Relaxed structures: CoNiPt2

In CoNiPt2, every Co atom was replaced by Fe or Cu. Each began in the structure of CoNiPt2, and the atoms and the lattice relaxed within its symmetry.

CoNiPt2 (P-1), spin-polarized, relaxed in HSE06:
{"group": "P-1", "cell": {"a": 4.73, "b": 5.313, "c": 5.318, "alpha": 62.04, "beta": 71.35, "gamma": 88.89}, "sites": [["Co", "2i", 0.2523, 0.8804, 0.7579], ["Ni", "2i", 0.2582, 0.3857, 0.2549], ["Pt", "2i", 0.2424, 0.8837, 0.2634], ["Pt", "2i", 0.2435, 0.3838, 0.7618]]}

FeNiPt2 (P-1), spin-polarized, relaxed in r2SCAN:
{"group": "P-1", "cell": {"a": 4.641, "b": 5.298, "c": 5.33, "alpha": 61.31, "beta": 89.42, "gamma": 72.77}, "sites": [["Fe", "2i", 0.2469, 0.7631, 0.8712], ["Ni", "2i", 0.2589, 0.2599, 0.375], ["Pt", "2i", 0.2393, 0.7666, 0.383], ["Pt", "2i", 0.2447, 0.2671, 0.8813]]}

FeNiPt2 (P-1), spin-polarized, relaxed in HSE06:
{"group": "P-1", "cell": {"a": 4.725, "b": 5.315, "c": 5.323, "alpha": 117.87, "beta": 90.35, "gamma": 106.75}, "sites": [["Fe", "2i", 0.2324, 0.2342, 0.88], ["Ni", "2i", 0.2557, 0.7386, 0.3867], ["Pt", "2i", 0.2412, 0.2359, 0.3882], ["Pt", "2i", 0.2532, 0.7354, 0.8883]]}

CuNiPt2 (P-1), spin-polarized, relaxed in r2SCAN (doubtful):
{"group": "P-1", "cell": {"a": 4.654, "b": 5.254, "c": 5.264, "alpha": 62.55, "beta": 70.79, "gamma": 88.56}, "sites": [["Cu", "2i", 0.2619, 0.8816, 0.7511], ["Ni", "2i", 0.257, 0.3875, 0.246], ["Pt", "2i", 0.2391, 0.8847, 0.2631], ["Pt", "2i", 0.2427, 0.3852, 0.7613]]}

CuNiPt2 (P-1), spin-polarized, relaxed in HSE06 (doubtful):
{"group": "P-1", "cell": {"a": 4.697, "b": 5.315, "c": 5.327, "alpha": 61.97, "beta": 89.27, "gamma": 71.85}, "sites": [["Cu", "2i", 0.2565, 0.7508, 0.884], ["Ni", "2i", 0.247, 0.249, 0.3895], ["Pt", "2i", 0.2449, 0.7596, 0.3868], ["Pt", "2i", 0.246, 0.2582, 0.8872]]}
